Computed properties of Cu3CdZn2Te6 (P3m1)

Cu3CdZn2Te6 was modelled from Mg3CdZn2O6 (P3m1; itself made from ZnO by substitution) by replacing Mg by Cu, then replacing O by Te.

How was it computed?
r2SCAN: meta-GGA DFT (our DFT code), gave the structure
HSE06: hybrid DFT (VASP), at the r2SCAN geometry
PBEsol: plane-wave DFT (our DFT code), relaxed for itself

Computing times, on virtual CPUs of a shared AMD EPYC server
Method | k-points | One run
r2SCAN (our DFT code) | 8×8×1 | 93 s on 1 CPU
PBEsol (our DFT code) | 8×8×1 | 48 s on 1 CPU
TASK (VASP) | 8×8×1 | not given
r2SCAN+D4 (our DFT code) | 8×8×1 | 65 s on 1 CPU
HSE06 (VASP) | 8×8×1 | not given
PBEsol+DMFT (w2dynamics) | 10×10×2 | not given
One run is the wall time to compute the 12-atom cell from scratch, at fixed geometry with those k-points, plus any analysis of its bands, orbitals and charges, which differs between methods. HSE06 (VASP) takes its exact exchange from every second k-point along each axis. DMFT's k-points and times are for primitive cells, which can have fewer atoms, and one run covers its bands and all the iterations of its loop.

HSE06 tends to make a metal's bands too wide and its moments too large, so a GGA is often nearer to measurement. The density of states is a broadened average over interpolated bands, and can be 20% or more from the value at the Fermi level itself.

Where are the atoms?
The crystal is trigonal (P3m1). Its primitive cell in fractional coordinates:
a, b, c = 4.226, 4.226, 21.466 Å; α, β, γ = 90°, 90°, 120°
Te 0.6667 0.3333 0.2795
Te 0.3333 0.6667 0.1118
Te 0.6667 0.3333 0.6382
Te 0.3333 0.6667 0.4705
Te 0.6667 0.3333 0.9516
Te 0.3333 0.6667 0.7951
Cu 0.3333 0.6667 0.9923
Cu 0.6667 0.3333 0.8332
Cu 0.3333 0.6667 0.6752
Zn 0.6667 0.3333 0.1562
Zn 0.6667 0.3333 0.5163
Cd 0.3333 0.6667 0.3406

What does the calculation predict?
Formation energy (eV/atom): r2SCAN gives −0.260, PBEsol gives −0.141
Volume per atom (Å³): r2SCAN gives 27.67, PBEsol gives 26.85
Bulk modulus (GPa): PBEsol gives 54
Density of states within 0.4 eV of E_F (states/eV per atom): r2SCAN gives 0.50, HSE06 gives 0.40, PBEsol gives 0.49
Highest phonon at Γ (cm⁻¹): r2SCAN gives 191, PBEsol gives 195

It has no band gap in r2SCAN, and the states at the Fermi level are mainly Te p and Cu d. It has none in HSE06 either. Dynamical mean-field theory (PBEsol+DMFT in w2dynamics; U = 9.4 eV and J = 0.98 eV on Cu d; a static U of 2 eV on Te p) describes the paramagnet at 600 K. Such results depend on U and J, and some true Mott insulators stay metals. The paramagnet is a Fermi liquid. It has a mass enhancement of 1.0 and no large unscreened d moment.

What is known of its stability?
At 0 K, r2SCAN finds no imaginary vibration at the zone centre.